Mg3YLu2Rh2Au (Amm2)

Mg3YLu2Rh2Au was derived from Mg3Y3Ir2Au (P-62m) by replacing 66.7% of the Y by Lu in an ordered pattern, then replacing Ir by Rh.

We optimised the atoms and lattice with plane-wave r2SCAN in VASP, keeping the symmetry. For comparison we relaxed it with PBEsol (VASP) and the machine-learned potential PET-OMat-S.

Computing times, on virtual CPUs of a shared Intel Xeon server
Method | k-points | One run
r2SCAN (VASP) | 5×5×8 | not given
r2SCAN (GPAW) | 5×5×8 | 7.5 min on 8 CPUs
PBEsol (VASP) | 5×5×8 | not given
PET-OMat-S | n/a | under 1 s on 1 CPU
One run is the wall time to compute the 9-atom cell from scratch, at fixed geometry with those k-points, plus any analysis of its bands, orbitals and charges, which differs between methods.

The density of states is a broadened average over interpolated bands, and can be 20% or more from the value at the Fermi level itself.

Method | Formation energy (eV/atom) | Volume per atom (Å³) | Bulk modulus (GPa) | Density of states at E_F (states/eV per atom)
r2SCAN | −0.692 | 20.55 | n/a | 0.53
PBEsol | −0.622 | 20.12 | n/a | 0.58
PET-OMat-S | −0.666 | 20.87 | 78 | n/a

It has no band gap in r2SCAN.

At 0 K, PET-OMat-S finds no imaginary vibration in a supercell of 18 atoms.

The crystal is orthorhombic (Amm2). Its primitive cell in POSCAR format:
Mg3YLu2Rh2Au
1.0
7.3163 0.015 0
-3.6452 6.3137 0
0 0 3.9985
Mg Y Lu Rh Au
3 1 2 2 1
Direct
0 0.2521 0.5
0.2533 0.0006 0.5
0.7467 0.7473 0.5
0 0.5823 0
0.5847 0.0002 0
0.4153 0.4155 0
0.6598 0.3291 0.5
0.3402 0.6694 0.5
0 0.0035 0